Orthorhombic Cu5Ir from first principles

This crystal was built from Fe5Ir (Cmmm) by replacing Fe by Cu.

VASP relaxed the cell in PBEsol, with PBE PAW potentials (Cu, Ir), a 500 eV cutoff, Gaussian smearing of 0.1 eV. That geometry also served for r2SCAN (Quantum ESPRESSO). A copy was also relaxed with the machine-learned potential PET-OMat-S and N12 (VASP).

Computing times, on virtual CPUs of a shared Intel Xeon server
Method | k-points | One run
PBEsol (VASP) | 10×10×9 | not given
N12 (VASP) | 10×10×9 | not given
r2SCAN (Quantum ESPRESSO) | 10×10×9 | 11 min on 16 CPUs
PET-OMat-S | n/a | under 1 s on 1 CPU
One run is the wall time to compute the 6-atom cell from scratch, at fixed geometry with those k-points, plus any analysis of its bands, orbitals and charges, which differs between methods.

The cell's proportions changed by 36% as it relaxed. N12 is a nonseparable gradient functional of the Minnesota family, fitted to molecules and solids. The density of states is a broadened average over interpolated bands, and can be 20% or more from the value at the Fermi level itself.

The crystal is orthorhombic (Cmmm). Its primitive cell in extended XYZ format, in Å:
6
Lattice="1.8481 -5.3043 0 1.8481 5.3043 0 0 0 3.6378" pbc="T T T"
Cu 0 0 0
Cu 1.848 -1.796 0
Cu 1.848 1.796 0
Cu 1.848 -3.505 1.819
Cu 1.848 3.505 1.819
Ir 1.848 0 1.819

Property | Method and value
Formation energy (eV/atom) | PBEsol gives 0.085, PET-OMat-S gives 0.072, N12 gives 0.070
Volume per atom (Å³) | PBEsol gives 11.89, PET-OMat-S gives 12.36, N12 gives 12.06
Bulk modulus (GPa) | PET-OMat-S gives 171
Density of states at E_F (states/eV per atom) | PBEsol gives 0.53, r2SCAN gives 0.47, N12 gives 0.47

It has no band gap in PBEsol, and the states at the Fermi level are mainly Cu d and Ir d.

At 0 K, PET-OMat-S finds no imaginary vibration in a supercell of 48 atoms. In PBEsol it is unstable against its elements.